Relaxed structures: Fe5As

Films of Fe5As with (010) faces were cut to different thicknesses. Each has the bulk's composition, and bare surfaces. The in-plane lattice was held at the bulk's, and all atoms relaxed.

Fe5As (Cmmm), spin-polarized, relaxed in r2SCAN (doubtful):
{"group": "Cmmm", "cell": {"a": 3.191, "b": 11.719, "c": 3.944}, "sites": [["As", "2c", 0, 0.5, 0.5], ["Fe", "2a", 0, 0, 0], ["Fe", "4i", 0, 0.3336, 0], ["Fe", "4j", 0, 0.1684, 0.5]]}

The (010) surface of Fe5As (Cmmm), 5.9 Å film, spin-polarized, relaxed in PBEsol:
6
Lattice="3.8941 0 0 0 2.909 0 0 0 16.986" pbc="T T F"
Fe 0 0 6.479
Fe 1.947 1.454 6.565
As 1.947 0 8.493
Fe 0 1.454 8.493
Fe 1.947 1.454 10.421
Fe 0 0 10.507

The (010) surface of Fe5As (Cmmm), 5.9 Å film, spin-polarized, relaxed in r2SCAN (doubtful):
6
Lattice="3.9468 0 0 0 3.1868 0 0 0 16.986" pbc="T T F"
Fe 1.973 1.593 6.445
Fe 0 0 6.595
As 1.973 0 8.493
Fe 0 1.593 8.493
Fe 0 0 10.391
Fe 1.973 1.593 10.541

The (010) surface of Fe5As (Cmmm), 11.8 Å film, spin-polarized, relaxed in PBEsol:
12
Lattice="3.8941 0 0 0 2.909 0 0 0 22.907" pbc="T T F"
Fe 0 0 6.436
Fe 1.947 1.454 6.598
Fe 0 1.454 8.428
As 1.947 0 8.535
Fe 0 0 10.473
Fe 1.947 1.454 10.492
Fe 1.947 0 12.415
Fe 0 1.454 12.434
As 1.947 1.454 14.372
Fe 0 0 14.479
Fe 1.947 0 16.309
Fe 0 1.454 16.471

The (010) surface of Fe5As (Cmmm), 11.8 Å film, spin-polarized, relaxed in r2SCAN (doubtful):
12
Lattice="3.9468 0 0 0 3.1868 0 0 0 22.907" pbc="T T F"
Fe 1.973 1.593 6.513
Fe 0 0 6.631
Fe 0 1.593 8.506
As 1.973 0 8.554
Fe 0 0 10.468
Fe 1.973 1.593 10.515
Fe 1.973 0 12.392
Fe 0 1.593 12.439
Fe 0 0 14.401
As 1.973 1.593 14.353
Fe 0 1.593 16.276
Fe 1.973 0 16.394

The (010) surface of Fe5As (Cmmm), 17.8 Å film, spin-polarized, relaxed in PBEsol:
18
Lattice="3.8941 0 0 0 2.909 0 0 0 28.8279" pbc="T T F"
Fe 0 0 6.43
Fe 1.947 1.454 6.604
Fe 0 1.454 8.421
As 1.947 0 8.542
Fe 0 0 10.467
Fe 1.947 1.454 10.499
Fe 1.947 0 12.428
Fe 0 1.454 12.421
Fe 0 0 14.414
As 1.947 1.454 14.414
Fe 1.947 0 16.4
Fe 0 1.454 16.407
Fe 1.947 1.454 18.328
Fe 0 0 18.361
As 1.947 0 20.286
Fe 0 1.454 20.406
Fe 1.947 1.454 22.224
Fe 0 0 22.398

The (010) surface of Fe5As (Cmmm), 17.8 Å film, spin-polarized, relaxed in r2SCAN (doubtful):
18
Lattice="3.9468 0 0 0 3.1868 0 0 0 28.8279" pbc="T T F"
Fe 1.973 1.593 6.52
Fe 0 0 6.649
Fe 0 1.593 8.528
As 1.973 0 8.567
Fe 0 0 10.498
Fe 1.973 1.593 10.533
Fe 1.973 0 12.441
Fe 0 1.593 12.464
Fe 0 0 14.414
As 1.973 1.593 14.414
Fe 1.973 0 16.387
Fe 0 1.593 16.364
Fe 0 0 18.33
Fe 1.973 1.593 18.295
As 1.973 0 20.261
Fe 0 1.593 20.3
Fe 0 0 22.179
Fe 1.973 1.593 22.308
